Relaxed structures: ScZr2N3

In ScZr2N3, a fraction x of the Sc atoms was replaced by In. Every composition used one cell of 12 atoms with 2 of these sites, and the atoms and the lattice relaxed.

ScZr2N3 (C2/m), relaxed in r2SCAN (our DFT code):
{"group": "C2/m", "cell": {"a": 5.58, "b": 3.225, "c": 7.888, "beta": 90.01}, "sites": [["N", "2c", 0, 0, 0.5], ["N", "4i", 0.1667, 0.5, 0.1648], ["Sc", "2a", 0, 0, 0], ["Zr", "4i", 0.1667, 0.5, 0.6673]]}

ScZr2N3 (C2/m), relaxed in PBEsol (our DFT code):
{"group": "C2/m", "cell": {"a": 5.54, "b": 3.201, "c": 7.831, "beta": 90.01}, "sites": [["N", "2c", 0, 0, 0.5], ["N", "4i", 0.1667, 0.5, 0.1647], ["Sc", "2a", 0, 0, 0], ["Zr", "4i", 0.1667, 0.5, 0.6677]]}

ScZr2N3 (C2/m), relaxed in GAM (VASP):
{"group": "C2/m", "cell": {"a": 5.614, "b": 3.246, "c": 7.946, "beta": 90.01}, "sites": [["N", "2c", 0, 0, 0.5], ["N", "4i", 0.1667, 0.5, 0.164], ["Sc", "2a", 0, 0, 0], ["Zr", "4i", 0.1667, 0.5, 0.6661]]}

ScZr2N3 (C2/m), relaxed in HSE06 (our DFT code):
{"group": "C2/m", "cell": {"a": 5.553, "b": 3.211, "c": 7.855, "beta": 90.0}, "sites": [["N", "2c", 0, 0, 0.5], ["N", "4i", 0.1667, 0.5, 0.8355], ["Sc", "2a", 0, 0, 0], ["Zr", "4i", 0.1667, 0.5, 0.334]]}

ScZr2N3 (C2/m), relaxed in HISS (our DFT code):
{"group": "C2/m", "cell": {"a": 5.544, "b": 3.206, "c": 7.842, "beta": 90.01}, "sites": [["N", "2c", 0, 0, 0.5], ["N", "4i", 0.1667, 0.5, 0.8357], ["Sc", "2a", 0, 0, 0], ["Zr", "4i", 0.1666, 0.5, 0.3347]]}

ScInZr4N6 (C2/m), relaxed in PBEsol (our DFT code):
{"group": "C2/m", "cell": {"a": 16.768, "b": 3.221, "c": 5.57, "beta": 109.01}, "sites": [["In", "2a", 0, 0, 0], ["N", "4i", 0.0835, 0, 0.4247], ["N", "4i", 0.0844, 0.5, 0.9146], ["N", "4i", 0.2499, 0.5, 0.7516], ["Sc", "2d", 0, 0.5, 0.5], ["Zr", "4i", 0.1698, 0.5, 0.34], ["Zr", "4i", 0.1702, 0, 0.8367]]}

ScInZr4N6 (C2/m), relaxed in GAM (VASP):
{"group": "C2/m", "cell": {"a": 17.017, "b": 3.267, "c": 5.659, "beta": 109.06}, "sites": [["In", "2a", 0, 0, 0], ["N", "4i", 0.083, 0, 0.425], ["N", "4i", 0.0841, 0.5, 0.9131], ["N", "4i", 0.25, 0, 0.2454], ["Sc", "2d", 0, 0.5, 0.5], ["Zr", "4i", 0.1707, 0, 0.8363], ["Zr", "4i", 0.1712, 0.5, 0.342]]}

ScInZr4N6 (C2/m), relaxed in HSE06 (our DFT code):
{"group": "C2/m", "cell": {"a": 16.803, "b": 3.228, "c": 5.582, "beta": 109.08}, "sites": [["In", "2a", 0, 0, 0], ["N", "4i", 0.0831, 0, 0.4233], ["N", "4i", 0.084, 0.5, 0.9143], ["N", "4i", 0.2499, 0.5, 0.7519], ["Sc", "2d", 0, 0.5, 0.5], ["Zr", "4i", 0.1704, 0.5, 0.3401], ["Zr", "4i", 0.1707, 0, 0.8371]]}

ScInZr4N6 (C2/m), relaxed in HISS (our DFT code):
{"group": "C2/m", "cell": {"a": 16.758, "b": 3.221, "c": 5.568, "beta": 109.13}, "sites": [["In", "2a", 0, 0, 0], ["N", "4i", 0.0828, 0, 0.422], ["N", "4i", 0.0836, 0.5, 0.9145], ["N", "4i", 0.2499, 0.5, 0.7518], ["Sc", "2d", 0, 0.5, 0.5], ["Zr", "4i", 0.1704, 0.5, 0.3397], ["Zr", "4i", 0.1707, 0, 0.8371]]}

InZr2N3 (C2/m), relaxed in r2SCAN (our DFT code):
{"group": "C2/m", "cell": {"a": 5.634, "b": 3.257, "c": 8.062, "beta": 90.01}, "sites": [["In", "2a", 0, 0, 0], ["N", "2c", 0, 0, 0.5], ["N", "4i", 0.1667, 0.5, 0.8294], ["Zr", "4i", 0.1666, 0.5, 0.3438]]}

InZr2N3 (C2/m), relaxed in PBEsol (our DFT code):
{"group": "C2/m", "cell": {"a": 5.597, "b": 3.235, "c": 8.039, "beta": 90.0}, "sites": [["In", "2a", 0, 0, 0], ["N", "2c", 0, 0, 0.5], ["N", "4i", 0.1667, 0.5, 0.1726], ["Zr", "4i", 0.1666, 0.5, 0.6562]]}

InZr2N3 (C2/m), relaxed in HISS (our DFT code):
{"group": "C2/m", "cell": {"a": 5.593, "b": 3.233, "c": 7.978, "beta": 90.0}, "sites": [["In", "2a", 0, 0, 0], ["N", "2c", 0, 0, 0.5], ["N", "4i", 0.1668, 0.5, 0.831], ["Zr", "4i", 0.1669, 0.5, 0.344]]}
